Relaxed structures: RuCuAl4

One point defect at a time was put into RuCuAl4: Al vacancy; Al interstitial; C interstitial. The perfect cell has 24 atoms. Its lattice was held, and the atoms relaxed.

A neutral Al vacancy in RuCuAl4 (P4/mmm), 24-atom cell, relaxed in r2SCAN (VASP):
23
Lattice="4.2736 4.2736 5.4042 -4.2736 4.2736 -5.4042 -4.2736 4.2736 5.4042" pbc="T T T"
Al -2.137 4.274 -1.724
Al -4.316 6.418 -1.357
Cu -4.223 4.274 0.013
Cu -0.051 4.274 0.013
Cu -4.253 8.547 0.013
Cu -0.021 8.547 0.013
Al 0.128 2.096 1.398
Al -2.137 4.274 1.376
Al -4.401 6.452 1.398
Al 0.128 6.452 1.398
Al -2.137 8.547 1.352
Ru -4.273 4.274 2.695
Ru -0.001 4.274 2.695
Ru -4.184 8.547 2.746
Ru -0.089 8.547 2.746
Al 2.137 4.274 4.035
Al -4.231 6.403 4.048
Al -0.043 6.403 4.048
Al -4.231 10.692 4.048
Al -2.137 4.274 4.073
Al -2.137 8.547 4.067
Al -0.128 6.369 6.802
Al -2.137 8.547 6.778

A neutral Al interstitial in RuCuAl4 (P4/mmm), 24-atom cell, relaxed in r2SCAN (VASP):
{"group": "I4/mmm", "cell": {"a": 8.547, "c": 10.808}, "sites": [["Al", "2a", 0, 0, 0], ["Al", "16n", 0, 0.2481, 0.3739], ["Al", "16n", 0, 0.253, 0.1322], ["Cu", "8h", 0.2495, 0.2495, 0.5], ["Ru", "8f", 0.25, 0.25, 0.25]]}

A neutral Al interstitial in RuCuAl4 (P4/mmm), 24-atom cell, relaxed in PBEsol (VASP):
{"group": "I4/mmm", "cell": {"a": 8.533, "c": 10.792}, "sites": [["Al", "2a", 0, 0, 0], ["Al", "16n", 0, 0.2427, 0.3741], ["Al", "16n", 0, 0.2635, 0.1312], ["Cu", "8h", 0.2493, 0.2493, 0], ["Ru", "8f", 0.25, 0.25, 0.25]]}

A neutral C interstitial in RuCuAl4 (P4/mmm), 24-atom cell, relaxed in r2SCAN (VASP):
{"group": "I4/mmm", "cell": {"a": 8.547, "c": 10.808}, "sites": [["Al", "16n", 0, 0.2271, 0.1233], ["Al", "16n", 0, 0.2566, 0.3689], ["C", "2a", 0, 0, 0], ["Cu", "8h", 0.2383, 0.2383, 0.5], ["Ru", "8f", 0.25, 0.25, 0.25]]}
